Relaxed structures: Co2PtNi

Biaxial strain was applied to Co2PtNi in the (100) plane. Positive strain is tensile. Indices refer to the conventional cell of the ordered crystal (I4/mmm). On the tetragonal axes of the simpler crystal in which Ni and Pt aren't told apart, (100) is of the type {110}. The atoms and the rest of the lattice relaxed, so that the only stress is the imposed one.

Co2PtNi (I4/mmm), spin-polarized, relaxed in HSE06:
{"group": "I4/mmm", "cell": {"a": 3.697, "c": 7.578}, "sites": [["Co", "4d", 0, 0.5, 0.25], ["Ni", "2a", 0, 0, 0], ["Pt", "2b", 0, 0, 0.5]]}

Co2PtNi (I4/mmm), spin-polarized, relaxed in HISS:
{"group": "I4/mmm", "cell": {"a": 3.819, "c": 7.405}, "sites": [["Co", "4d", 0, 0.5, 0.25], ["Ni", "2a", 0, 0, 0], ["Pt", "2b", 0, 0, 0.5]]}

Co2PtNi (I4/mmm), -1% biaxial strain in the (100) plane, spin-polarized, relaxed in r2SCAN:
{"group": "Immm", "cell": {"a": 3.556, "b": 3.644, "c": 7.389}, "sites": [["Co", "4j", 0, 0.5, 0.2508], ["Ni", "2a", 0, 0, 0], ["Pt", "2c", 0, 0, 0.5]]}

Co2PtNi (I4/mmm), -1% biaxial strain in the (100) plane, spin-polarized, relaxed in PBEsol:
{"group": "Immm", "cell": {"a": 3.542, "b": 3.619, "c": 7.247}, "sites": [["Co", "4j", 0, 0.5, 0.2509], ["Ni", "2a", 0, 0, 0], ["Pt", "2c", 0, 0, 0.5]]}

Co2PtNi (I4/mmm), -1% biaxial strain in the (100) plane, spin-polarized, relaxed in HSE06:
{"group": "Immm", "cell": {"a": 3.66, "b": 3.748, "c": 7.504}, "sites": [["Co", "4j", 0, 0.5, 0.2513], ["Ni", "2a", 0, 0, 0], ["Pt", "2c", 0, 0, 0.5]]}

Co2PtNi (I4/mmm), -1% biaxial strain in the (100) plane, spin-polarized, relaxed in HISS:
{"group": "Immm", "cell": {"a": 3.781, "b": 3.874, "c": 7.331}, "sites": [["Co", "4j", 0, 0.5, 0.2514], ["Ni", "2a", 0, 0, 0], ["Pt", "2c", 0, 0, 0.5]]}

Co2PtNi (I4/mmm), -2% biaxial strain in the (100) plane, spin-polarized, relaxed in r2SCAN:
{"group": "Immm", "cell": {"a": 3.52, "b": 3.715, "c": 7.314}, "sites": [["Co", "4j", 0, 0.5, 0.2518], ["Ni", "2a", 0, 0, 0], ["Pt", "2c", 0, 0, 0.5]]}

Co2PtNi (I4/mmm), -2% biaxial strain in the (100) plane, spin-polarized, relaxed in PBEsol:
{"group": "Immm", "cell": {"a": 3.506, "b": 3.66, "c": 7.174}, "sites": [["Co", "4j", 0, 0.5, 0.2519], ["Ni", "2a", 0, 0, 0], ["Pt", "2c", 0, 0, 0.5]]}

Co2PtNi (I4/mmm), -2% biaxial strain in the (100) plane, spin-polarized, relaxed in HSE06:
{"group": "Immm", "cell": {"a": 3.623, "b": 3.804, "c": 7.428}, "sites": [["Co", "4j", 0, 0.5, 0.2529], ["Ni", "2a", 0, 0, 0], ["Pt", "2c", 0, 0, 0.5]]}

Co2PtNi (I4/mmm), -2% biaxial strain in the (100) plane, spin-polarized, relaxed in HISS (doubtful: the run may have ended in a false, metastable or unconverged electronic or spin state):
{"group": "Immm", "cell": {"a": 3.742, "b": 3.899, "c": 7.257}, "sites": [["Co", "4j", 0, 0.5, 0.2445], ["Ni", "2a", 0, 0, 0], ["Pt", "2c", 0, 0, 0.5]]}

Co2PtNi (I4/mmm), -3% biaxial strain in the (100) plane, spin-polarized, relaxed in r2SCAN:
{"group": "Immm", "cell": {"a": 3.484, "b": 3.769, "c": 7.239}, "sites": [["Co", "4j", 0, 0.5, 0.253], ["Ni", "2a", 0, 0, 0], ["Pt", "2c", 0, 0, 0.5]]}

Co2PtNi (I4/mmm), -3% biaxial strain in the (100) plane, spin-polarized, relaxed in PBEsol:
{"group": "Immm", "cell": {"a": 3.471, "b": 3.701, "c": 7.101}, "sites": [["Co", "4j", 0, 0.5, 0.2529], ["Ni", "2a", 0, 0, 0], ["Pt", "2c", 0, 0, 0.5]]}

Co2PtNi (I4/mmm), -3% biaxial strain in the (100) plane, spin-polarized, relaxed in HSE06:
{"group": "Immm", "cell": {"a": 3.586, "b": 3.86, "c": 7.352}, "sites": [["Co", "4j", 0, 0.5, 0.2546], ["Ni", "2a", 0, 0, 0], ["Pt", "2c", 0, 0, 0.5]]}

Co2PtNi (I4/mmm), -3% biaxial strain in the (100) plane, spin-polarized, relaxed in HISS (doubtful: the run may have ended in a false, metastable or unconverged electronic or spin state):
{"group": "Immm", "cell": {"a": 3.704, "b": 3.949, "c": 7.183}, "sites": [["Co", "4j", 0, 0.5, 0.246], ["Ni", "2a", 0, 0, 0], ["Pt", "2c", 0, 0, 0.5]]}

Co2PtNi (I4/mmm), -3% biaxial strain in the (100) plane, other dimensions held, spin-polarized, relaxed in r2SCAN:
{"group": "Immm", "cell": {"a": 3.484, "b": 3.592, "c": 7.239}, "sites": [["Co", "4j", 0, 0.5, 0.2512], ["Ni", "2a", 0, 0, 0], ["Pt", "2c", 0, 0, 0.5]]}

Co2PtNi (I4/mmm), -3% biaxial strain in the (100) plane, other dimensions held, spin-polarized, relaxed in PBEsol:
{"group": "Immm", "cell": {"a": 3.471, "b": 3.578, "c": 7.101}, "sites": [["Co", "4j", 0, 0.5, 0.2514], ["Ni", "2a", 0, 0, 0], ["Pt", "2c", 0, 0, 0.5]]}

Co2PtNi (I4/mmm), -3% biaxial strain in the (100) plane, other dimensions held, spin-polarized, relaxed in HSE06:
{"group": "Immm", "cell": {"a": 3.586, "b": 3.697, "c": 7.352}, "sites": [["Co", "4j", 0, 0.5, 0.2518], ["Ni", "2a", 0, 0, 0], ["Pt", "2c", 0, 0, 0.5]]}

Co2PtNi (I4/mmm), -3% biaxial strain in the (100) plane, other dimensions held, spin-polarized, relaxed in HISS:
{"group": "Immm", "cell": {"a": 3.704, "b": 3.819, "c": 7.183}, "sites": [["Co", "4j", 0, 0.5, 0.2523], ["Ni", "2a", 0, 0, 0], ["Pt", "2c", 0, 0, 0.5]]}
